Relaxed structures: Ru2Pt2GeSi3

Superlattices of Ru2Pt2GeSi3 and Ru2Ni2GeSi3 were built with (100) interfaces. Each has n planes of Pt and then n of Ni, and n was varied. Indices refer to the conventional cell of the ordered crystal (Pm). Each stands free: its atoms and lattice relaxed, so the two kinds of layer share one in-plane lattice. The two pure crystals are given unstrained, in the same structure.

Ru2NiPtGeSi3 (Pm), 2 + 2 superlattice, relaxed in PBE (VASP):
{"group": "Pm", "cell": {"a": 6.312, "b": 3.144, "c": 11.346, "beta": 90.11}, "sites": [["Ge", "1b", 0.5484, 0.5, 0.0904], ["Ge", "1b", 0.5728, 0.5, 0.5935], ["Ni", "1a", 0.7064, 0, 0.7497], ["Ni", "1a", 0.809, 0, 0.501], ["Pt", "1a", 0.704, 0, 0.2597], ["Pt", "1a", 0.8042, 0, 0.9906], ["Ru", "1b", 0.1896, 0.5, 0.5047], ["Ru", "1b", 0.1911, 0.5, 0.9995], ["Ru", "1b", 0.2965, 0.5, 0.2564], ["Ru", "1b", 0.3041, 0.5, 0.7517], ["Si", "1a", 0.0565, 0, 0.6554], ["Si", "1a", 0.0663, 0, 0.1558], ["Si", "1a", 0.4306, 0, 0.4104], ["Si", "1a", 0.4325, 0, 0.9], ["Si", "1b", 0.9421, 0.5, 0.8342], ["Si", "1b", 0.9457, 0.5, 0.3469]]}
